Relaxed structures: Ni2GeSi

Films of Ni2GeSi with (010) faces were cut to different thicknesses. Each has the bulk's composition, and bare surfaces. Indices refer to the conventional cell of the ordered crystal (P21/m). The in-plane lattice was held at the bulk's, and all atoms relaxed.

Ni2GeSi (P21/m), relaxed in PBEsol (VASP):
{"group": "P2_1/m", "cell": {"a": 5.18, "b": 3.415, "c": 5.642, "beta": 90.07}, "sites": [["Ge", "2e", 0.1865, 0.75, 0.593], ["Ni", "2e", 0.0132, 0.75, 0.179], ["Ni", "2e", 0.4968, 0.25, 0.6994], ["Si", "2e", 0.3173, 0.25, 0.0835]]}

Ni2GeSi (P21/m), relaxed in PBE (SIESTA):
{"group": "P2_1/m", "cell": {"a": 5.308, "b": 3.411, "c": 5.796, "beta": 90.09}, "sites": [["Ge", "2e", 0.1851, 0.75, 0.589], ["Ni", "2e", 0.013, 0.75, 0.1776], ["Ni", "2e", 0.4994, 0.25, 0.7013], ["Si", "2e", 0.3189, 0.25, 0.0784]]}

The (010) surface of Ni2GeSi (P21/m), 3.4 Å film, relaxed in PBEsol (VASP):
8
Lattice="5.6427 -0.0006 0 -0.0061 5.1811 0 0 0 14.7089" pbc="T T F"
Ge 2.817 3.886 5.823
Si -0.001 1.296 6.577
Ni 1.6 0.001 7.353
Ni 1.597 2.592 7.357
Ni 4.04 2.589 7.352
Ni 4.037 5.179 7.356
Si -0.005 3.885 8.132
Ge 2.82 1.295 8.886

The (010) surface of Ni2GeSi (P21/m), 3.4 Å film, relaxed in PBE (SIESTA):
8
Lattice="5.7965 -0.0013 0 -0.0069 5.3074 0 0 0 14.7089" pbc="T T F"
Ge 2.893 3.98 5.76
Si -0.002 1.327 6.767
Ni 1.684 0.002 7.351
Ni 1.681 2.656 7.358
Ni 4.108 2.65 7.351
Ni 4.105 5.304 7.358
Si -0.005 3.98 7.942
Ge 2.896 1.326 8.949

The (010) surface of Ni2GeSi (P21/m), 5.1 Å film, relaxed in PBEsol (VASP):
12
Lattice="5.6427 -0.0006 0 -0.0061 5.1811 0 0 0 16.4178" pbc="T T F"
Ge 2.371 4.248 6.464
Ni 4.621 5.084 6.614
Si 0.37 1.671 6.672
Ni 3.941 2.536 6.655
Ni 1.066 0.034 8.209
Ge 3.305 0.937 8.209
Ni 1.725 2.646 8.209
Si 5.175 3.571 8.209
Si 0.37 1.671 9.746
Ni 3.941 2.536 9.762
Ni 4.621 5.084 9.804
Ge 2.371 4.248 9.954

The (010) surface of Ni2GeSi (P21/m), 5.1 Å film, relaxed in PBE (SIESTA):
12
Lattice="5.7965 -0.0013 0 -0.0069 5.3074 0 0 0 16.4178" pbc="T T F"
Ge 2.454 4.345 6.461
Ni 4.75 5.21 6.645
Si 0.347 1.709 6.682
Ni 4.055 2.613 6.705
Ni 1.087 0.04 8.209
Ge 3.357 0.947 8.209
Ni 1.767 2.702 8.209
Si 5.37 3.655 8.209
Si 0.347 1.709 9.736
Ni 4.055 2.613 9.713
Ni 4.75 5.21 9.773
Ge 2.454 4.345 9.957

The (010) surface of Ni2GeSi (P21/m), 6.8 Å film, relaxed in PBEsol (VASP):
16
Lattice="5.6427 -0.0006 0 -0.0061 5.1811 0 0 0 18.1266" pbc="T T F"
Ge 2.327 4.289 6.402
Si 0.336 1.687 6.645
Ni 4.586 5.082 6.644
Ni 3.916 2.572 6.665
Ni 1.03 0.056 8.183
Ge 3.304 0.969 8.223
Ni 1.688 2.644 8.169
Si 5.153 3.561 8.251
Si 0.484 1.619 9.875
Ge 2.333 4.211 9.904
Ni 4.606 5.124 9.943
Ni 3.949 2.537 9.958
Ni 1.051 0.098 11.483
Ni 1.721 2.609 11.461
Si 5.301 3.494 11.482
Ge 3.31 0.891 11.724

The (010) surface of Ni2GeSi (P21/m), 6.8 Å film, relaxed in PBE (SIESTA):
16
Lattice="5.7965 -0.0013 0 -0.0069 5.3074 0 0 0 18.1266" pbc="T T F"
Ge 2.406 4.39 6.387
Si 0.312 1.717 6.669
Ni 4.029 2.642 6.704
Ni 4.714 5.204 6.677
Ni 1.049 0.054 8.191
Ge 3.353 0.982 8.225
Ni 1.726 2.704 8.169
Si 5.328 3.639 8.258
Si 0.461 1.668 9.868
Ge 2.437 4.324 9.902
Ni 4.741 5.252 9.935
Ni 4.063 2.603 9.957
Ni 1.076 0.102 11.45
Ni 1.76 2.664 11.422
Si 5.478 3.59 11.457
Ge 3.383 0.916 11.739

The (010) surface of Ni2GeSi (P21/m), 8.5 Å film, relaxed in PBEsol (VASP):
20
Lattice="5.6427 -0.0006 0 -0.0061 5.1811 0 0 0 19.8355" pbc="T T F"
Ge 2.337 4.266 6.424
Ni 4.617 5.069 6.646
Si 0.349 1.662 6.671
Ni 3.933 2.565 6.68
Ni 1.052 0.055 8.226
Ge 3.316 0.946 8.208
Ni 1.705 2.623 8.2
Si 5.186 3.556 8.239
Si 0.491 1.645 9.918
Ni 3.964 2.55 9.918
Ge 2.329 4.195 9.918
Ni 4.648 5.116 9.918
Ni 1.052 0.055 11.61
Ge 3.316 0.946 11.628
Ni 1.705 2.623 11.636
Si 5.186 3.556 11.597
Si 0.349 1.662 13.165
Ni 3.933 2.565 13.156
Ni 4.617 5.069 13.189
Ge 2.337 4.266 13.411

The (010) surface of Ni2GeSi (P21/m), 8.5 Å film, relaxed in PBE (SIESTA):
20
Lattice="5.7965 -0.0013 0 -0.0069 5.3074 0 0 0 19.8355" pbc="T T F"
Ge 2.415 4.374 6.397
Si 0.326 1.695 6.69
Ni 4.047 2.639 6.723
Ni 4.746 5.19 6.682
Ni 1.073 0.053 8.234
Ge 3.37 0.958 8.213
Ni 1.744 2.683 8.189
Si 5.364 3.636 8.253
Si 0.485 1.7 9.918
Ni 4.084 2.618 9.918
Ge 2.425 4.302 9.918
Ni 4.788 5.249 9.918
Ni 1.073 0.053 11.602
Ge 3.37 0.958 11.623
Ni 1.744 2.683 11.646
Si 5.364 3.636 11.583
Si 0.326 1.695 13.146
Ni 4.047 2.639 13.112
Ni 4.746 5.19 13.154
Ge 2.415 4.374 13.438
